Cubic Mn4Rh4Ir3PtSi4 from first principles

Mn4Rh4Ir3PtSi4 was derived from MnRhCoSi (F-43m) by replacing 75% of the Co by Ir in an ordered pattern, then replacing Co by Pt.

How was it computed?
We optimised the atoms and lattice with plane-wave PBEsol in our DFT code, keeping the symmetry. We then ran the hybrid HSE06 (our DFT code) on the result. For comparison we relaxed it with the machine-learned potential MACE-MPA-0.

Computing times, on virtual CPUs of a shared AMD EPYC server
Method | k-points | One run
PBEsol (our DFT code) | 5×5×5 | 72 s on 1 CPU
r2SCAN (VASP) | 5×5×5 | not given
SCAN+rVV10 (VASP) | 5×5×5 | not given
HSE06 (our DFT code) | 5×5×5 | 1.9 min on 12 CPUs
HISS (our DFT code) | 5×5×5 | 91 s on 12 CPUs
MACE-MPA-0 | n/a | under 1 s on 1 CPU
PBEsol+DMFT (w2dynamics) | 6×6×6 | not given
One run is the wall time to compute the 16-atom cell from scratch, at fixed geometry with those k-points, plus any analysis of its bands, orbitals and charges, which differs between methods. DMFT's k-points and times are for primitive cells, which can have fewer atoms, and one run covers its bands and all the iterations of its loop.

A machine-learned potential finds that this structure, once disturbed, distorts and gains at least 46 meV per atom. The formation energy's elemental references include antiferromagnetic fcc Mn. HSE06 tends to make a metal's bands too wide and its moments too large, so a GGA is often nearer to measurement. The spins were started parallel, and another order may lie lower.

What does the calculation predict?
Method | Formation energy (eV/atom) | Spin moment per atom (μB) | Volume per atom (Å³) | Bulk modulus (GPa)
PBEsol | −0.462 | 1.16 | 13.17 | n/a
HSE06 | n/a | 1.30 | n/a | n/a
MACE-MPA-0 | −0.501 | n/a | 13.61 | 221

It has no band gap in PBEsol. It has none in HSE06 or HISS either. Dynamical mean-field theory (PBEsol+DMFT in w2dynamics; U = 6 eV and J = 0.76 eV on Mn d; U = 4.5 eV and J = 0.67 eV on Rh d) describes the paramagnet at 600 K. Such results depend on U and J. The paramagnet is a bad metal, in which d electrons of Mn scatter too strongly to form quasiparticles, so it has no mass enhancement. It has unscreened d moments of up to 3.8 μB.

What is known of its stability?
At 0 K, MACE-MPA-0 finds no imaginary vibration at the zone centre.

Where are the atoms?
The crystal is cubic (P-43m). Its primitive cell in extended XYZ format, in Å:
16
Lattice="-4.2073 -4.2073 0 4.2073 -4.2073 0 0 0 5.95" pbc="T T T"
Si 0 -4.228 2.96
Si 2.083 -6.311 0.015
Si -2.083 -6.311 0.015
Si 0 -8.394 2.96
Mn 0 -0.004 5.947
Mn 2.1 -2.104 2.978
Mn -2.1 -2.104 2.978
Mn 0 -4.204 5.947
Ir 0 -6.311 4.463
Ir -2.104 -4.207 1.488
Ir 2.104 -4.207 1.488
Pt 0 -2.104 4.463
Rh 0 -2.104 1.488
Rh 2.104 -4.207 4.463
Rh -2.104 -4.207 4.463
Rh 0 -6.311 1.488